Mg3Y3PtCuAl (P-6)

The starting structure is a calculated one from the Open Quantum Materials Database.

PBEsol: plane-wave DFT (VASP), gave the structure
HSE06: hybrid DFT (VASP), at the PBEsol geometry
MACE-MPA-0: machine-learned potential, relaxed for itself
r2SCAN: meta-GGA DFT (VASP), relaxed for itself

Computing times, on virtual CPUs of a shared Intel Xeon server
Method | k-points | One run
PBEsol (VASP) | 5×5×8 | 3 min on 1 CPU
r2SCAN (VASP) | 5×5×8 | 4.9 min on 4 CPUs
HSE06 (VASP) | 6×6×8 | 34 min on 16 CPUs
MACE-MPA-0 | n/a | under 1 s on 1 CPU
One run is the wall time to compute the 9-atom cell from scratch, at fixed geometry with those k-points, plus any analysis of its bands, orbitals and charges, which differs between methods. HSE06 (VASP) takes its exact exchange from every second k-point along each axis.

Optical values are for the mean permittivity over polarisations, from direct transitions, broadened by 0.1 eV or more, and lack excitons, local fields and phonons. They have a k-mesh of their own (8×8×12), which can leave them a few per cent off. Free electrons have Gaussian fillings of 0.2 eV here, and an assumed damping of 0.1 eV. In tests on known metals, the reflectance of orange or red light was typically 5 points off, but up to 30 in coloured ones such as copper and gold. In tests on known crystals, the index and extinction at 193 nm were typically 0.1 off, and at times 0.6. HSE06 tends to make a metal's bands too wide and its moments too large, so a GGA is often nearer to measurement. The density of states is a broadened average over interpolated bands, and can be 20% or more from the value at the Fermi level itself.

data_Mg3Y3PtCuAl
_symmetry_space_group_name_H-M 'P-6'
_symmetry_Int_Tables_number 174
_cell_length_a 7.665
_cell_length_b 7.665
_cell_length_c 3.823
_cell_angle_alpha 90
_cell_angle_beta 90
_cell_angle_gamma 120
loop_
_atom_site_label
_atom_site_fract_x
_atom_site_fract_y
_atom_site_fract_z
Mg1 0.086 0.6605 0.5
Al1 0.6667 0.3333 0.5
Cu1 0.3333 0.6667 0
Y1 0.3087 0.0627 0
Pt1 0 0 0.5

Property | Method and value
Formation energy (eV/atom) | PBEsol gives −0.489, MACE-MPA-0 gives −0.517, r2SCAN gives −0.545
Volume per atom (Å³) | PBEsol gives 21.61, MACE-MPA-0 gives 22.42, r2SCAN gives 22.16
Reflectance at 589 nm (%) | PBEsol gives 61.7, r2SCAN gives 62.1
Refractive index at 589 nm | PBEsol gives 2.24, r2SCAN gives 2.33
Extinction coefficient at 193 nm | PBEsol gives 1.95, r2SCAN gives 1.96
Bulk modulus (GPa) | MACE-MPA-0 gives 61
Density of states at E_F (states/eV per atom) | PBEsol gives 0.82, HSE06 gives 0.57, r2SCAN gives 0.77

It has no band gap in PBEsol. It has none in HSE06 either. With 6×6×10 k-points in place of 5×5×8, PBEsol gives a density of states at E_F of 0.73 states/eV per atom.

At 0 K, MACE-MPA-0 finds no imaginary vibration in a supercell of 18 atoms.